Relaxed structures: Ir3Si

The outermost plane of Ir on both faces of a (101) film of Ir3Si was replaced by Ru, Rh or Pt. The film has 20 atoms in its cell. They relaxed, at the in-plane lattice that an earlier step gave it.

A (101) film of Ir3Si, about 11 Å thick, relaxed in PBEsol:
20
Lattice="5.2214 0 0 -2.6107 4.7653 0 0 0 22.3022" pbc="T T F"
Ir 1.649 2.897 6.64
Si 0.153 0.239 6.719
Ir 2.571 0.202 6.856
Ir -1.002 2.39 7.035
Ir 0.955 1.424 8.711
Si -0.046 3.599 8.92
Ir 2.604 3.624 8.972
Ir 3.574 1.035 9.244
Ir -0.963 4.71 10.855
Ir -0.022 2.142 11.151
Si 2.595 2.142 11.151
Ir 1.648 4.339 11.447
Ir -1.647 3.249 13.058
Ir 2.604 0.66 13.331
Si -0.046 0.685 13.382
Ir 0.955 2.86 13.591
Ir -1.002 1.894 15.268
Ir 2.571 4.082 15.447
Si 0.153 4.045 15.583
Ir 1.649 1.387 15.662

A (101) film of Ir3Si, about 11 Å thick, with Ru for the outermost Ir, relaxed in PBEsol:
20
Lattice="5.2214 0 0 -2.6107 4.7653 0 0 0 22.0229" pbc="T T F"
Ru 1.625 2.897 6.506
Si 0.16 0.248 6.604
Ir 2.591 0.191 6.722
Ir -1.047 2.399 6.907
Ir 0.96 1.439 8.574
Si -0.037 3.601 8.78
Ir 2.604 3.638 8.811
Ir 3.582 1.037 9.102
Ir -0.95 4.713 10.719
Ir -0.018 2.142 11.011
Si 2.603 2.142 11.011
Ir 1.661 4.337 11.304
Ir -1.639 3.247 12.921
Ir 2.604 0.647 13.211
Si -0.037 0.683 13.243
Ir 0.96 2.845 13.449
Ir 4.174 1.885 15.116
Ir 2.591 4.093 15.301
Si 0.16 4.036 15.419
Ru 1.625 1.387 15.517

A (101) film of Ir3Si, about 11 Å thick, with Rh for the outermost Ir, relaxed in PBEsol:
20
Lattice="5.2214 0 0 -2.6107 4.7653 0 0 0 22.0229" pbc="T T F"
Rh 1.638 2.876 6.464
Si 0.136 0.219 6.626
Ir 2.58 0.213 6.744
Ir -1.006 2.411 6.921
Ir 0.958 1.424 8.578
Si 0.002 3.603 8.784
Ir 2.588 3.631 8.817
Ir 3.577 1.058 9.118
Ir -0.967 4.701 10.702
Ir -0.018 2.142 11.011
Si 2.566 2.142 11.011
Ir 1.644 4.349 11.321
Ir -1.644 3.227 12.905
Si 0.002 0.682 13.239
Ir 2.588 0.653 13.206
Ir 0.958 2.86 13.445
Ir -1.005 1.873 15.102
Ir 2.58 4.071 15.279
Si 0.136 4.065 15.397
Rh 1.638 1.408 15.559

A (101) film of Ir3Si, about 11 Å thick, with Pt for the outermost Ir, relaxed in PBEsol:
20
Lattice="5.2214 0 0 -2.6107 4.7653 0 0 0 22.0229" pbc="T T F"
Pt 1.68 2.89 6.424
Si 0.158 0.238 6.591
Ir 2.57 0.203 6.726
Ir -0.959 2.39 6.869
Ir 0.946 1.43 8.577
Si -0.068 3.594 8.791
Ir 2.602 3.626 8.838
Ir 3.565 1.043 9.098
Ir -0.98 4.713 10.723
Ir -0.046 2.142 11.011
Si 2.577 2.142 11.011
Ir 1.631 4.336 11.3
Ir -1.656 3.241 12.924
Si -0.068 0.691 13.232
Ir 2.602 0.659 13.185
Ir 0.946 2.854 13.446
Ir -0.959 1.894 15.154
Ir 2.57 4.081 15.296
Si 0.158 4.046 15.432
Pt 1.68 1.395 15.599
